Relaxed structures: InSbSTe2

Sheets with different numbers of (001) layers were taken from layered InSbSTe2, stacked as in the bulk. Indices refer to the conventional cell of the ordered crystal (P1). Each sheet stands free in vacuum, and its atoms and in-plane lattice relaxed.

InSbSTe2 (Pm), relaxed in HSE06+D3 (VASP):
{"group": "Pm", "cell": {"a": 7.064, "b": 4.116, "c": 10.225, "beta": 104.05}, "sites": [["In", "1a", 0.6248, 0, 0.7999], ["In", "1b", 0.0829, 0.5, 0.8143], ["S", "1a", 0.9789, 0, 0.9767], ["S", "1b", 0.7297, 0.5, 0.6832], ["Sb", "1a", 0.3929, 0, 0.1867], ["Sb", "1b", 0.901, 0.5, 0.176], ["Te", "1a", 0.2165, 0, 0.6604], ["Te", "1a", 0.7882, 0, 0.3475], ["Te", "1b", 0.2931, 0.5, 0.3653], ["Te", "1b", 0.4919, 0.5, 0.9899]]}

InSbSTe2 (Pm), relaxed in rVV10 (our DFT code):
{"group": "Pm", "cell": {"a": 7.262, "b": 4.229, "c": 10.122, "beta": 104.35}, "sites": [["In", "1a", 0.6237, 0, 0.7921], ["In", "1b", 0.0805, 0.5, 0.8119], ["S", "1a", 0.9793, 0, 0.9742], ["S", "1b", 0.7286, 0.5, 0.6694], ["Sb", "1a", 0.3935, 0, 0.1914], ["Sb", "1b", 0.901, 0.5, 0.1858], ["Te", "1a", 0.2126, 0, 0.6497], ["Te", "1a", 0.788, 0, 0.3622], ["Te", "1b", 0.2976, 0.5, 0.3765], ["Te", "1b", 0.4951, 0.5, 0.9868]]}

InSbSTe2 (Pm), relaxed in r2SCAN+D3(BJ) (our DFT code):
{"group": "Pm", "cell": {"a": 7.083, "b": 4.128, "c": 10.195, "beta": 103.68}, "sites": [["In", "1a", 0.6243, 0, 0.7975], ["In", "1b", 0.0823, 0.5, 0.8151], ["S", "1a", 0.9795, 0, 0.9733], ["S", "1b", 0.7307, 0.5, 0.679], ["Sb", "1a", 0.392, 0, 0.1886], ["Sb", "1b", 0.8997, 0.5, 0.1785], ["Te", "1a", 0.2165, 0, 0.6588], ["Te", "1a", 0.7858, 0, 0.3512], ["Te", "1b", 0.2938, 0.5, 0.3694], ["Te", "1b", 0.4953, 0.5, 0.9887]]}

A sheet of InSbSTe2 (Pm), 1 layer, relaxed in HSE06+D3 (VASP):
10
Lattice="7.0411 0.1662 0 0.0972 4.2013 0 0 0 20.13" pbc="T T F"
Te 6.023 2.316 6.577
Te 2.349 0.165 6.753
Sb 4.742 0.148 8.271
Sb 1.159 2.056 8.543
S 0.173 0.303 10.288
Te 3.731 2.356 10.259
In 2.218 4.158 12.125
In 5.898 1.945 12.223
S 1.144 2.077 13.226
Te 4.685 4.128 13.668

A sheet of InSbSTe2 (Pm), 1 layer, relaxed in rVV10 (our DFT code):
10
Lattice="7.1754 0.1397 0 0.0815 4.2729 0 0 0 20.13" pbc="T T F"
Te 6.131 2.352 6.46
Te 2.388 0.156 6.668
Sb 4.852 0.15 8.22
Sb 1.184 2.136 8.488
S 0.158 0.271 10.311
Te 3.782 2.376 10.257
In 2.237 4.21 12.181
In 6.011 1.949 12.26
S 1.153 2.093 13.332
Te 4.761 4.165 13.754

A sheet of InSbSTe2 (Pm), 1 layer, relaxed in r2SCAN+D3(BJ) (our DFT code):
10
Lattice="7.0541 0.1421 0 0.0831 4.1985 0 0 0 20.13" pbc="T T F"
Te 5.999 2.285 6.533
Te 2.332 0.148 6.739
Sb 4.744 0.129 8.255
Sb 1.149 2.068 8.533
S 0.153 0.28 10.326
Te 3.698 2.312 10.261
In 2.23 4.171 12.141
In 5.937 1.941 12.211
S 1.163 2.087 13.264
Te 4.712 4.111 13.669

A sheet of InSbSTe2 (Pm), 2 layers, relaxed in HSE06+D3 (VASP):
20
Lattice="7.0531 0.1716 0 0.1 4.2055 0 0 0 29.9349" pbc="T T F"
Te 6.091 2.475 6.444
Te 2.414 0.328 6.621
Sb 4.809 0.3 8.137
Sb 1.233 2.219 8.409
Te 3.797 2.515 10.123
S 0.25 0.473 10.168
In 2.203 0.112 12.002
In 6.013 2.102 12.07
S 1.24 2.237 13.115
Te 4.797 4.283 13.503
Te 3.504 2.106 16.535
Te 7.023 4.328 16.682
Sb 2.339 4.137 18.235
Sb 5.71 2.007 18.466
S 4.722 0.27 20.216
Te 1.219 2.149 20.204
In 6.762 4.122 22.063
In 3.395 1.739 22.157
S 5.683 2.04 23.162
Te 2.184 3.925 23.601

A sheet of InSbSTe2 (Pm), 2 layers, relaxed in rVV10 (our DFT code):
20
Lattice="7.2129 0.138 0 0.0803 4.2851 0 0 0 29.9349" pbc="T T F"
Te 6.226 2.515 6.409
Te 2.483 0.322 6.612
Sb 4.948 0.309 8.17
Sb 1.284 2.313 8.413
Te 3.86 2.54 10.194
S 0.258 0.448 10.272
In 2.252 0.12 12.138
In 6.181 2.15 12.142
S 1.258 2.289 13.317
Te 4.907 4.366 13.631
Te 3.54 2.12 16.367
Te 7.176 4.344 16.515
Sb 2.38 4.201 18.152
Sb 5.834 2.036 18.313
Te 1.199 2.148 20.146
S 4.801 0.197 20.163
In 6.865 4.154 22.049
In 3.456 1.74 22.113
S 5.772 2.03 23.192
Te 2.199 3.964 23.605

A sheet of InSbSTe2 (Pm), 2 layers, relaxed in r2SCAN+D3(BJ) (our DFT code):
20
Lattice="7.0681 0.1396 0 0.0812 4.1981 0 0 0 29.9349" pbc="T T F"
Te 6.04 2.422 6.417
Te 2.381 0.292 6.628
Sb 4.795 0.268 8.144
Sb 1.207 2.221 8.413
Te 3.731 2.448 10.148
S 0.215 0.432 10.238
In 2.203 0.131 12.044
In 6.039 2.108 12.068
S 1.229 2.249 13.19
Te 4.797 4.268 13.513
Te 3.492 2.074 16.476
Te 7.027 4.279 16.641
Sb 2.339 4.121 18.207
Sb 5.733 1.996 18.427
S 4.733 0.225 20.233
Te 1.195 2.101 20.191
In 3.452 1.743 22.12
In 6.8 4.123 22.056
S 5.728 2.038 23.179
Te 2.222 3.913 23.578
